Relaxed structures: MgZnO2

In strained MgZnO2, one Zn atom in 9 was replaced by Cu, Ga or In. All runs used one cell of 36 atoms, in which the atoms and the lattice normal to the strained plane relaxed.

MgZnO2 (Cm), under -1.5% of biaxial strain in the (10-10) plane ({211} on the underlying cubic axes), relaxed in PBEsol (VASP):
{"group": "Cm", "cell": {"a": 5.689, "b": 3.186, "c": 5.53, "beta": 111.19}, "sites": [["Mg", "2a", 0.4968, 0, 0.4941], ["O", "2a", 0.1262, 0.5, 0.8749], ["O", "2a", 0.1281, 0, 0.3807], ["Zn", "2a", 0.4988, 0.5, 0.0004]]}

Cu substituting for Zn in MgZnO2 (Cm), under -1.5% of biaxial strain in the (10-10) plane ({211} on the underlying cubic axes), 1 in 9, spin-polarized, relaxed in PBEsol (VASP):
36
Lattice="4.7787 5.1462 -0.8883 -4.7787 5.1462 -0.8883 0 5.245 7.6423" pbc="T T T"
Cu 0 0.015 0.006
O -3.198 5.81 0.091
O 0 5.804 0.063
O 3.198 5.81 0.091
Mg 0 7.779 0.061
Mg -1.588 2.628 0.971
Mg 1.588 2.628 0.971
O -1.59 8.361 1.046
O 1.59 8.361 1.046
Zn -1.586 10.32 1.07
Zn 1.586 10.32 1.07
O 0 3.223 1.942
Zn 0 5.182 1.942
O 0 10.977 2.043
O -1.593 5.831 2.914
O 1.593 5.831 2.914
Mg -1.587 7.796 2.924
Mg 1.587 7.796 2.924
Mg 0 2.65 3.815
O -3.181 8.391 3.884
O 0 8.39 3.903
O 3.181 8.391 3.884
Zn -3.188 10.349 3.903
Zn 3.188 10.349 3.903
Zn 0 10.352 3.923
O -1.602 11.015 4.874
O 1.602 11.015 4.874
O 0 5.848 5.752
Mg -3.185 7.838 5.763
Mg 0 7.818 5.784
Mg 3.185 7.838 5.763
O 0 13.561 5.826
O -1.594 8.435 6.738
O 1.594 8.435 6.738
Zn -1.61 10.395 6.75
Zn 1.61 10.395 6.75

Ga substituting for Zn in MgZnO2 (Cm), under -1.5% of biaxial strain in the (10-10) plane ({211} on the underlying cubic axes), 1 in 9, relaxed in PBEsol (VASP):
36
Lattice="4.7787 5.1467 -0.8959 -4.7787 5.1467 -0.8959 0 5.241 7.6819" pbc="T T T"
O -3.258 5.772 0.025
O 3.258 5.772 0.025
O 0 5.807 0.065
Mg 0 7.761 0.096
Mg -1.589 2.626 0.978
Mg 1.589 2.626 0.978
O -1.597 8.35 1.048
O 1.597 8.35 1.048
Zn -1.594 10.316 1.081
Zn 1.594 10.316 1.081
O 0 3.206 1.949
Zn 0 5.174 1.955
O 0 10.978 2.03
O -1.593 5.834 2.93
O 1.593 5.834 2.93
Mg -1.596 7.799 2.939
Mg 1.596 7.799 2.939
Mg 0 2.653 3.833
O -3.19 8.4 3.916
O 0 8.38 3.917
O 3.19 8.4 3.916
Zn -3.166 10.359 3.909
Zn 0 10.352 3.912
Zn 3.166 10.359 3.909
O -1.586 11.021 4.9
O 1.586 11.021 4.9
Mg -3.175 7.828 5.785
Mg 0 7.842 5.796
Mg 3.175 7.828 5.785
O 0 5.844 5.885
O 0 13.667 5.878
O -1.597 8.417 6.777
O 1.597 8.417 6.777
Zn -1.574 10.379 6.766
Zn 1.574 10.379 6.766
Ga 0 5.252 7.676

In substituting for Zn in MgZnO2 (Cm), under -1.5% of biaxial strain in the (10-10) plane ({211} on the underlying cubic axes), 1 in 9, relaxed in PBEsol (VASP):
36
Lattice="4.7787 5.1438 -0.8898 -4.7787 5.1438 -0.8898 0 5.2652 7.7838" pbc="T T T"
O -3.094 5.845 0.147
O 0 5.773 0.109
O 3.094 5.845 0.147
Mg 0 7.725 0.143
Mg -1.611 2.683 1.007
Mg 1.611 2.683 1.007
O -1.576 8.379 1.104
O 1.576 8.379 1.104
Zn -1.594 10.339 1.15
Zn 1.594 10.339 1.15
O 0 3.216 1.989
Zn 0 5.184 2.003
O 0 11.001 2.101
O -1.586 5.845 2.981
O 1.586 5.845 2.981
Mg -1.589 7.808 2.992
Mg 1.589 7.808 2.992
Mg 0 2.673 3.885
O -3.183 8.387 3.99
O 0 8.418 3.961
O 3.183 8.387 3.99
Zn -3.155 10.348 3.952
Zn 3.155 10.348 3.952
Zn 0 10.378 3.977
O -1.596 10.991 4.985
O 1.596 10.991 4.985
O 0 5.927 5.754
Mg 0 7.904 5.846
Mg -3.16 7.801 5.869
Mg 3.16 7.801 5.869
O 0 13.5 5.994
O -1.593 8.428 6.877
O 1.593 8.428 6.877
Zn -1.552 10.398 6.87
Zn 1.552 10.398 6.87
In 0 5.307 7.76
